Eu2SnO4 (P42/ncm)

The starting structure is that of Sr2SnO4 (Pccn), with Sr replaced by Eu.

Method
VASP relaxed the atoms and the lattice in PBE+U, with PBE PAW potentials (O, Sn_d, Eu), a 520 eV cutoff, Gaussian smearing of 0.05 eV, U = 6 eV on Eu f and 4×4×2 k-points along the computed cell's own vectors. The spins are collinear and spin–orbit coupling is left out, so no moment has an orbital part. An atom's moment is the part within a sphere round it, so the atoms' moments needn't add up to the cell's. In a test, a search of spin orders like the one below ended with antiparallel spins for three in four known antiferromagnets, and with parallel ones for seven in eight ferromagnets.

Computing times, on virtual CPUs of a shared Intel Xeon server
Method | k-points | Work | Runs | Total CPU time
PBE+U (VASP) | 4×4×2 | 1 cell of 28 atoms, relaxed | 6 | 27 h
A total includes any relaxation, mostly from another method's geometry, and further runs for band edges, spin states, other properties or references, whose cells and meshes can differ.

The PBE+U formation energy is against the pure elements, each relaxed by the same method. It includes the fitted corrections of Wang et al. (2021) that the Materials Project uses: −0.687 eV for each O. In a test on known compounds, such values lay typically 0.05 eV per atom from measured enthalpies, and over 0.18 in one case of ten. It doesn't show whether the crystal is stable against other compounds.

Results
Net spin moment of the 28-atom cell: PBE+U gives 56.00 μB
Formation energy: PBE+U gives −2.751 eV/atom
Volume: PBE+U gives 15.42 Å³ per atom

In PBE+U the state given has parallel spins, and a gap at the computed k-points. Its spins started with sizes of 7 μB on Eu. The crystal was first relaxed from a start with parallel spins, and two other patterns of signs were then tried at that geometry. The first state is the one given. The nearest other had antiparallel spins that cancel, and lay 3 meV per atom of Eu above it. So small a difference leaves the true order open. The relaxation kept the symmetry of the atoms and their starting spins. Any distortions of under 0.02 Å were then averaged out. The crystal started in the space group Pccn and ended in P42/ncm.

Structure
The crystal is tetragonal (P42/ncm). Its 28-atom cell in fractional coordinates:
a, b, c = 5.89, 5.89, 12.449 Å; α, β, γ = 90°, 90°, 90°
O 0.9508 0.9508 0.1637
O 0.5492 0.5492 0.1637
O 0.0492 0.4508 0.3363
O 0.4508 0.0492 0.3363
O 0.0492 0.0492 0.8363
O 0.4508 0.4508 0.8363
O 0.9508 0.5492 0.6637
O 0.5492 0.9508 0.6637
O 0.25 0.25 0.0342
O 0.75 0.75 0.4658
O 0.75 0.75 0.9658
O 0.25 0.25 0.5342
O 0.75 0.25 0
O 0.25 0.75 0.5
O 0.25 0.75 0
O 0.75 0.25 0.5
Sn 0 0 0
Sn 0.5 0.5 0
Sn 0 0.5 0.5
Sn 0.5 0 0.5
Eu 0.0164 0.0164 0.3522
Eu 0.4836 0.4836 0.3522
Eu 0.9836 0.5164 0.1478
Eu 0.5164 0.9836 0.1478
Eu 0.9836 0.9836 0.6478
Eu 0.5164 0.5164 0.6478
Eu 0.0164 0.4836 0.8522
Eu 0.4836 0.0164 0.8522

Spin moments in μB, in the same order of atoms:
PBE+U: −0.04 −0.04 −0.04 −0.04 −0.04 −0.04 −0.04 −0.04 −0.02 −0.02 −0.02 −0.02 −0.02 −0.02 −0.02 −0.02 0.01 0.01 0.01 0.01 6.73 6.73 6.73 6.73 6.73 6.73 6.73 6.73